Relaxed structures: HfTi2Se6

Biaxial strain was applied to HfTi2Se6 in the (001) plane. Positive strain is tensile. Indices refer to the conventional cell of the ordered crystal (C2/m). The atoms and the rest of the lattice relaxed, so that the only stress is the imposed one.

HfTi2Se6 (C2/m), -0.8% biaxial strain in the (001) plane, relaxed in r2SCAN (VASP):
{"group": "C2/m", "cell": {"a": 12.534, "b": 4.851, "c": 8.323, "beta": 120.91}, "sites": [["Hf", "2a", 0, 0, 0], ["Se", "4i", 0.0305, 0, 0.7076], ["Se", "4i", 0.1366, 0.5, 0.0786], ["Se", "4i", 0.2453, 0.5, 0.651], ["Ti", "4i", 0.1805, 0, 0.5884]]}

HfTi2Se6 (C2/m), -0.8% biaxial strain in the (001) plane, relaxed in PBEsol (VASP):
{"group": "C2/m", "cell": {"a": 12.129, "b": 4.872, "c": 8.132, "beta": 121.49}, "sites": [["Hf", "2a", 0, 0, 0], ["Se", "4i", 0.0357, 0, 0.7088], ["Se", "4i", 0.1332, 0.5, 0.0702], ["Se", "4i", 0.2399, 0.5, 0.6665], ["Ti", "4i", 0.1875, 0, 0.575]]}

HfTi2Se6 (C2/m), -1.6% biaxial strain in the (001) plane, relaxed in r2SCAN (VASP):
{"group": "C2/m", "cell": {"a": 12.433, "b": 4.811, "c": 8.338, "beta": 120.11}, "sites": [["Hf", "2a", 0, 0, 0], ["Se", "4i", 0.0287, 0, 0.7058], ["Se", "4i", 0.138, 0.5, 0.0798], ["Se", "4i", 0.2442, 0.5, 0.6508], ["Ti", "4i", 0.1804, 0, 0.5881]]}

HfTi2Se6 (C2/m), -1.6% biaxial strain in the (001) plane, relaxed in PBEsol (VASP):
{"group": "C2/m", "cell": {"a": 12.031, "b": 4.832, "c": 8.15, "beta": 120.71}, "sites": [["Hf", "2a", 0, 0, 0], ["Se", "4i", 0.0329, 0, 0.7056], ["Se", "4i", 0.1347, 0.5, 0.0692], ["Se", "4i", 0.2405, 0.5, 0.6677], ["Ti", "4i", 0.1886, 0, 0.5773]]}

HfTi2Se6 (C2/m), -2.4% biaxial strain in the (001) plane, relaxed in r2SCAN (VASP):
{"group": "C2/m", "cell": {"a": 12.334, "b": 4.772, "c": 8.353, "beta": 119.24}, "sites": [["Hf", "2a", 0, 0, 0], ["Se", "4i", 0.0268, 0, 0.7042], ["Se", "4i", 0.1392, 0.5, 0.0812], ["Se", "4i", 0.243, 0.5, 0.6504], ["Ti", "4i", 0.1801, 0, 0.5875]]}

HfTi2Se6 (C2/m), -2.4% biaxial strain in the (001) plane, relaxed in PBEsol (VASP):
{"group": "C2/m", "cell": {"a": 11.933, "b": 4.793, "c": 8.168, "beta": 119.95}, "sites": [["Hf", "2a", 0, 0, 0], ["Se", "4i", 0.0301, 0, 0.7025], ["Se", "4i", 0.1364, 0.5, 0.068], ["Se", "4i", 0.241, 0.5, 0.6688], ["Ti", "4i", 0.1896, 0, 0.5795]]}

HfTi2Se6 (C2/m), -2.4% biaxial strain in the (001) plane, other dimensions held, relaxed in r2SCAN (VASP):
{"group": "C2/m", "cell": {"a": 12.332, "b": 4.772, "c": 8.252, "beta": 121.06}, "sites": [["Hf", "2a", 0, 0, 0], ["Se", "4i", 0.0305, 0, 0.7064], ["Se", "4i", 0.1382, 0.5, 0.0699], ["Se", "4i", 0.2452, 0.5, 0.6555], ["Ti", "4i", 0.1822, 0, 0.5876]]}

HfTi2Se6 (C2/m), -2.4% biaxial strain in the (001) plane, other dimensions held, relaxed in PBEsol (VASP):
{"group": "C2/m", "cell": {"a": 11.934, "b": 4.793, "c": 8.059, "beta": 121.59}, "sites": [["Hf", "2a", 0, 0, 0], ["Se", "4i", 0.035, 0, 0.7067], ["Se", "4i", 0.1344, 0.5, 0.061], ["Se", "4i", 0.2373, 0.5, 0.6688], ["Ti", "4i", 0.1908, 0, 0.5761]]}
